Magnetic moments of Ca3GdCoO6 (R-3c)

The starting structure is that of Ca3ScCoO6 (R-3c), with Sc replaced by Gd.

VASP relaxed the atoms and the lattice in PBE+U, with PBE PAW potentials (O, Ca_pv, Co, Gd), a 520 eV cutoff, Gaussian smearing of 0.05 eV, U = 3.32 eV on Co d, U = 6 eV on Gd f and 4×4×4 k-points along the computed cell's own vectors. The spins are collinear and spin–orbit coupling is left out, so no moment has an orbital part. An atom's moment is the part within a sphere round it, so the atoms' moments needn't add up to the cell's. In a test, a search of spin orders like the one below ended with antiparallel spins for three in four known antiferromagnets, and with parallel ones for seven in eight ferromagnets.

Computing times, on virtual CPUs of a shared server
Method | k-points | Work | Runs | Total CPU time
PBE+U (VASP) | 4×4×4 | 1 cell of 22 atoms, relaxed | 9 | 15 h
A total includes any relaxation, mostly from another method's geometry, and further runs for band edges, spin states, other properties or references, whose cells and meshes can differ.

The PBE+U formation energy is against the pure elements, each relaxed by the same method but with no U on Co. It includes the fitted corrections of Wang et al. (2021) that the Materials Project uses: −0.687 eV for each O and −1.638 eV for each Co. In a test on known compounds, such values lay typically 0.05 eV per atom from measured enthalpies, and over 0.18 in one case of ten. It doesn't show whether the crystal is stable against other compounds.

The crystal is trigonal (R-3c). Its 22-atom cell in extended XYZ format, in Å:
22
Lattice="4.6561 2.6882 3.6957 -4.6561 2.6882 3.6957 0 -5.3764 3.6957" pbc="T T T"
O 3.057 2.919 4.844
O -3.057 -2.919 6.243
O 4.057 -1.188 6.243
O 1 -4.108 4.844
O 0.599 1.5 4.395
O -1 4.108 6.243
O -1 1.269 6.692
O -1.599 -0.231 4.395
O 1 -1.269 4.395
O -0.599 -1.5 6.692
O -4.057 1.188 4.844
O 1.599 0.231 6.692
Ca 2.929 0.303 4.62
Ca -1.202 -2.688 4.62
Ca -1.727 2.385 4.62
Ca 1.727 -2.385 6.467
Ca 1.202 2.688 6.467
Ca -2.929 -0.303 6.467
Co 0 0 5.544
Co 0 0 0
Gd 0 0 2.772
Gd 0 0 8.315

Spin moments in μB, in the same order of atoms:
PBE+U: −0.01 −0.01 −0.01 −0.01 −0.01 −0.01 −0.01 −0.01 −0.01 −0.01 −0.01 −0.01 0.00 0.00 0.00 0.00 0.00 0.00 0.01 0.01 6.84 6.84

Net spin moment of the 22-atom cell: PBE+U gives 14.00 μB
Formation energy: PBE+U gives −2.942 eV/atom
Volume: PBE+U gives 12.62 Å³ per atom

In PBE+U the state given has parallel spins, and a gap at the computed k-points. Its spins started with sizes of 0.6 μB on Co and 7 μB on Gd. The crystal was first relaxed from a start with parallel spins, and one other pattern of signs was then tried at that geometry. The first state is the one given. The other had antiparallel spins that cancel, and lay within 1 meV per atom of Gd of it, above or below. So small a difference leaves the true order open. The same was done from high starting moments on Co, which ended 41 meV per atom higher, with up to 3.0 μB on Co. The relaxation kept the symmetry of the atoms and their starting spins. Any distortions of under 0.02 Å were then averaged out.